Relaxed structures: GaBAsSb

In GaBAsSb, every Sb atom was replaced by P or Bi. Each began in the structure of GaBAsSb, and the atoms and the lattice relaxed within its symmetry.

GaBAsSb (R3m), unstable to distortion according to a learned potential, relaxed in LDA (SIESTA):
{"group": "R3m", "cell": {"a": 3.293, "c": 24.715}, "sites": [["As", "3a", 0, 0, 0.5105], ["B", "3a", 0, 0, 0.8703], ["Ga", "3a", 0, 0, 0.4039], ["Sb", "3a", 0, 0, 0.9652]]}

GaBAsP (R3m), relaxed in r2SCAN+rVV10 (VASP):
{"group": "R3m", "cell": {"a": 3.609, "c": 17.89}, "sites": [["As", "3a", 0, 0, 0.4912], ["B", "3a", 0, 0, 0.1205], ["Ga", "3a", 0, 0, 0.6271], ["P", "3a", 0, 0, 0.0112]]}

GaBAsP (R3m), relaxed in rev-vdW-DF2 (VASP):
{"group": "R3m", "cell": {"a": 3.631, "c": 18.004}, "sites": [["As", "3a", 0, 0, 0.5091], ["B", "3a", 0, 0, 0.8797], ["Ga", "3a", 0, 0, 0.3728], ["P", "3a", 0, 0, 0.9884]]}

GaBAsP (R3m), relaxed in LDA (SIESTA):
{"group": "R3m", "cell": {"a": 3.598, "c": 17.858}, "sites": [["As", "3a", 0, 0, 0.491], ["B", "3a", 0, 0, 0.1208], ["Ga", "3a", 0, 0, 0.6269], ["P", "3a", 0, 0, 0.0113]]}

GaBAsBi (R3m), unstable to distortion according to a learned potential, relaxed in rev-vdW-DF2 (VASP):
{"group": "R3m", "cell": {"a": 3.364, "c": 26.018}, "sites": [["As", "3a", 0, 0, 0.5106], ["B", "3a", 0, 0, 0.8678], ["Bi", "3a", 0, 0, 0.9636], ["Ga", "3a", 0, 0, 0.4081]]}

GaBAsBi (R3m), unstable to distortion according to a learned potential, relaxed in LDA (SIESTA):
{"group": "R3m", "cell": {"a": 3.333, "c": 25.385}, "sites": [["As", "3a", 0, 0, 0.4899], ["B", "3a", 0, 0, 0.1322], ["Bi", "3a", 0, 0, 0.0347], ["Ga", "3a", 0, 0, 0.5931]]}
